Crystal record: TiWMoIr (F-43m)

TiWMoIr was derived from TiTaMoIr (F-43m) by replacing Ta by W.

Our DFT code relaxed the cell in r2SCAN, with our DFT code's soft PAW datasets, plane waves to 500 eV, Gaussian smearing of 0.1 eV. A copy was also relaxed with PBEsol (our DFT code).

Computing times, on virtual CPUs of a shared AMD EPYC server
Method | k-points | One run
r2SCAN (our DFT code) | 11×11×11 | 30 s on 1 CPU
PBEsol (our DFT code) | 11×11×11 | 15 s on 1 CPU
rMS-RPBEl (VASP) | 11×11×11 | not given
TPSS (VASP) | 11×11×11 | not given
HSE06 (our DFT code) | 9×9×9 | 67 s on 4 CPUs
PBEsol+DMFT (w2dynamics) | 16×16×16 | not given
One run is the wall time to compute the 4-atom cell from scratch, at fixed geometry with those k-points, plus any analysis of its bands, orbitals and charges, which differs between methods. DMFT's k-points and times are for primitive cells, which can have fewer atoms, and one run covers its bands and all the iterations of its loop.

The plasma energy is the unscreened one, from the bands' slopes on the Fermi surface, which was sampled on a fine grid of its own, and not on the k-mesh. It is not the plasmon's energy, which is shifted by transitions between bands. Among metals that have been measured, Drude fits to optical data mostly come within 10% of such values for simple and noble metals. They are up to about 40% lower for transition metals and their compounds, and lower still for strongly correlated ones. Spin-orbit coupling can matter with Ir and W: in tests on metals with 5d elements, it lowered the plasma energy by 5% typically and 17% at most. The resistivity is only the part that phonons cause in a perfect, ordered crystal, by the Boltzmann equation with harmonic phonons and no thermal expansion. In tests, half of 74 compounds measured 1.1 to 2 times r2SCAN's value, or 1.2 to 2.1 times PBEsol's, in part from their defects. A quarter measured more, carbides often several times as much, and a few about a third less than was computed. Spin-orbit coupling is left out, and can matter with Ir or W: in tests with Ta, W, Re, Ir and Pt, leaving it out put the resistivity 4 to 36% low. With a mean free path under about 3 nm a real metal's resistivity begins to saturate. That is left out, and may be why PBEsol puts titanium's and vanadium's about 25% high. Vanadium's is 60% high in r2SCAN, which makes its coupling too strong.

data_TiWMoIr
_symmetry_space_group_name_H-M 'F-43m'
_symmetry_Int_Tables_number 216
_cell_length_a 6.245
_cell_length_b 6.245
_cell_length_c 6.245
_cell_angle_alpha 90
_cell_angle_beta 90
_cell_angle_gamma 90
loop_
_atom_site_label
_atom_site_fract_x
_atom_site_fract_y
_atom_site_fract_z
Ti1 0 0 0
Mo1 0.25 0.25 0.25
W1 0 0 0.5
Ir1 0.25 0.25 0.75

Method | Formation energy (eV/atom) | Volume per atom (Å³) | Resistivity from phonons at 300 K (mean over directions), in μΩ cm | Drude plasma energy (mean over directions), in eV
r2SCAN | −0.356 | 15.22 | 48.7 | 4.25
PBEsol | −0.324 | 14.97 | 45.5 | 4.37

It has no band gap in r2SCAN, and the states at the Fermi level are mainly W d, Ti d and Ir d. It has none in HSE06 either. Dynamical mean-field theory (PBEsol+DMFT in w2dynamics; U = 3.2 eV and J = 0.53 eV on Mo d; U = 3.7 eV and J = 0.57 eV on Ti d) describes the paramagnet at 600 K. Such results depend on U and J. The paramagnet is a Fermi liquid. It has a mass enhancement of 1.1 and no large unscreened d moment.

At 0 K, r2SCAN finds no imaginary vibration in a supercell of 256 atoms.